Crystal record: ScTiNb2Si2 (Ima2)

ScTiNb2Si2 was derived from ScNbSi (P4/nmm) by replacing 50% of the Sc by Lu in an ordered pattern, then rearranging the Lu and Sc atoms into a pattern of space group Ima2, then replacing Lu by Ti.

The DFT code relaxed the cell in r2SCAN, with the DFT code's soft PAW datasets, plane waves to 500 eV, Gaussian smearing of 0.1 eV. A copy was also relaxed with the hybrid HSE06 and PBEsol.

Computing times, on virtual CPUs of a shared AMD EPYC server
Method | k-points | One run
r2SCAN | 5×5×5 | 2.5 min on 2 CPUs
PBEsol | 5×5×5 | 2.8 min on 1 CPU
r2SCAN+SOC | 5×5×5 | 2.3 min on 6 CPUs
HSEsol | 5×5×5 | 92 s on 16 CPUs
HSE06 | 5×5×5 | 88 s on 16 CPUs
One run is the wall time to compute the 24-atom cell from scratch, at fixed geometry with those k-points, plus any analysis of its bands, orbitals and charges, which differs between methods.

HSE06 tends to make a metal's bands too wide and its moments too large, so a GGA is often nearer to measurement. The density of states is a broadened average over interpolated bands, and can be 20% or more from the value at the Fermi level itself.

{"space_group": "Ima2 (No. 46)", "abc_angstrom": [7.217, 7.998, 14.496], "angles": [90, 90, 90], "sites": [["Si", "4a", 0, 0, 0.8643], ["Si", "4a", 0, 0, 0.3675], ["Si", "4b", 0.25, 0.7415, 0.1374], ["Si", "4b", 0.25, 0.2582, 0.1316], ["Ti", "4a", 0, 0, 0.6784], ["Sc", "4a", 0, 0, 0.1795], ["Ti", "4b", 0.25, 0.7433, 0.3224], ["Sc", "4b", 0.25, 0.2535, 0.3197], ["Nb", "8c", 0.503, 0.2493, 0.4954], ["Nb", "4b", 0.25, 0.0012, 0.0037], ["Nb", "4b", 0.25, 0.4995, 0.005]]}

Formation energy (eV/atom): r2SCAN gives −0.631, HSE06 gives −0.669, PBEsol gives −0.633
Volume per atom (Å³): r2SCAN gives 17.43, HSE06 gives 17.25, PBEsol gives 17.00
Density of states within 0.4 eV of E_F (states/eV per atom): r2SCAN gives 0.67, HSE06 gives 0.51, PBEsol gives 0.72

It has no band gap in r2SCAN, and the states at the Fermi level are mainly Ti d, Nb d and Sc d. It has none in HSEsol or HSE06 either.

At 0 K, the machine-learned potential SevenNet-0 finds no imaginary vibration at the zone centre.